Relaxed structures: RhPtAl2

One point defect at a time was put into RhPtAl2: Rh-on-Al antisite; Pt vacancy; Al-on-Pt antisite. The perfect cell has 32 atoms. Its lattice was held, and the atoms relaxed.

A neutral Rh-on-Al antisite in RhPtAl2 (Cmmm), 32-atom cell, relaxed in r2SCAN (VASP):
{"group": "C2/m", "cell": {"a": 11.493, "b": 11.686, "c": 8.737, "beta": 131.13}, "sites": [["Al", "2a", 0, 0, 0], ["Al", "2b", 0, 0.5, 0], ["Al", "2c", 0, 0, 0.5], ["Al", "4e", 0.25, 0.25, 0], ["Al", "4f", 0.25, 0.25, 0.5], ["Al", "4g", 0, 0.2503, 0], ["Al", "4h", 0, 0.2664, 0.5], ["Al", "4i", 0.2329, 0.5, 0.499], ["Al", "4i", 0.2419, 0, 0.985], ["Pt", "8j", 0.2382, 0.1258, 0.2264], ["Pt", "8j", 0.2443, 0.1253, 0.7376], ["Rh", "2d", 0, 0.5, 0.5], ["Rh", "8j", 0.006, 0.1256, 0.2611], ["Rh", "8j", 0.0126, 0.3751, 0.7754]]}

A neutral Rh-on-Al antisite in RhPtAl2 (Cmmm), 32-atom cell, relaxed in PBEsol (Quantum ESPRESSO):
{"group": "C2/m", "cell": {"a": 11.445, "b": 11.624, "c": 8.735, "beta": 130.93}, "sites": [["Al", "2a", 0, 0, 0], ["Al", "2b", 0, 0.5, 0], ["Al", "2c", 0, 0, 0.5], ["Al", "4e", 0.25, 0.25, 0], ["Al", "4f", 0.25, 0.25, 0.5], ["Al", "4g", 0, 0.25, 0], ["Al", "4h", 0, 0.2661, 0.5], ["Al", "4i", 0.233, 0.5, 0.4988], ["Al", "4i", 0.2422, 0, 0.9856], ["Pt", "8j", 0.2392, 0.1256, 0.2281], ["Pt", "8j", 0.2448, 0.1253, 0.7385], ["Rh", "2d", 0, 0.5, 0.5], ["Rh", "8j", 0.0059, 0.1256, 0.2608], ["Rh", "8j", 0.012, 0.3752, 0.7741]]}

A neutral Pt vacancy in RhPtAl2 (Cmmm), 32-atom cell, relaxed in r2SCAN (VASP):
{"group": "Fmmm", "cell": {"a": 11.493, "b": 11.686, "c": 13.161}, "sites": [["Al", "32p", 0.1221, 0.1213, 0.381], ["Al", "32p", 0.125, 0.1252, 0.126], ["Pt", "4a", 0, 0, 0], ["Pt", "8d", 0.25, 0, 0.25], ["Pt", "8f", 0.25, 0.25, 0.25], ["Pt", "8h", 0, 0.2488, 0], ["Rh", "8c", 0, 0.25, 0.25], ["Rh", "8e", 0.25, 0.25, 0], ["Rh", "8g", 0.2484, 0, 0], ["Rh", "8i", 0, 0, 0.254]]}

A neutral Pt vacancy in RhPtAl2 (Cmmm), 32-atom cell, relaxed in PBEsol (Quantum ESPRESSO):
{"group": "Fmmm", "cell": {"a": 11.445, "b": 11.624, "c": 13.199}, "sites": [["Al", "32p", 0.1219, 0.1212, 0.3813], ["Al", "32p", 0.125, 0.1251, 0.1262], ["Pt", "4a", 0, 0, 0], ["Pt", "8d", 0.25, 0, 0.25], ["Pt", "8f", 0.25, 0.25, 0.25], ["Pt", "8h", 0, 0.2479, 0], ["Rh", "8c", 0, 0.25, 0.25], ["Rh", "8e", 0.25, 0.25, 0], ["Rh", "8g", 0.2478, 0, 0], ["Rh", "8i", 0, 0, 0.2545]]}

A neutral Al-on-Pt antisite in RhPtAl2 (Cmmm), 32-atom cell, relaxed in r2SCAN (VASP):
{"group": "Fmmm", "cell": {"a": 11.493, "b": 11.686, "c": 13.161}, "sites": [["Al", "4b", 0, 0, 0.5], ["Al", "32p", 0.1242, 0.1237, 0.124], ["Al", "32p", 0.1268, 0.1274, 0.3721], ["Pt", "4a", 0, 0, 0], ["Pt", "8d", 0.25, 0, 0.25], ["Pt", "8f", 0.25, 0.25, 0.25], ["Pt", "8h", 0, 0.2438, 0.5], ["Rh", "8c", 0, 0.25, 0.25], ["Rh", "8e", 0.25, 0.25, 0], ["Rh", "8g", 0.2412, 0, 0.5], ["Rh", "8i", 0, 0, 0.2553]]}

A neutral Al-on-Pt antisite in RhPtAl2 (Cmmm), 32-atom cell, relaxed in PBEsol (Quantum ESPRESSO):
{"group": "Fmmm", "cell": {"a": 11.445, "b": 11.624, "c": 13.199}, "sites": [["Al", "4b", 0, 0, 0.5], ["Al", "32p", 0.1242, 0.1238, 0.124], ["Al", "32p", 0.1268, 0.1275, 0.3721], ["Pt", "4a", 0, 0, 0], ["Pt", "8d", 0.25, 0, 0.25], ["Pt", "8f", 0.25, 0.25, 0.25], ["Pt", "8h", 0, 0.2445, 0.5], ["Rh", "8c", 0, 0.25, 0.25], ["Rh", "8e", 0.25, 0.25, 0], ["Rh", "8g", 0.2412, 0, 0.5], ["Rh", "8i", 0, 0, 0.2544]]}
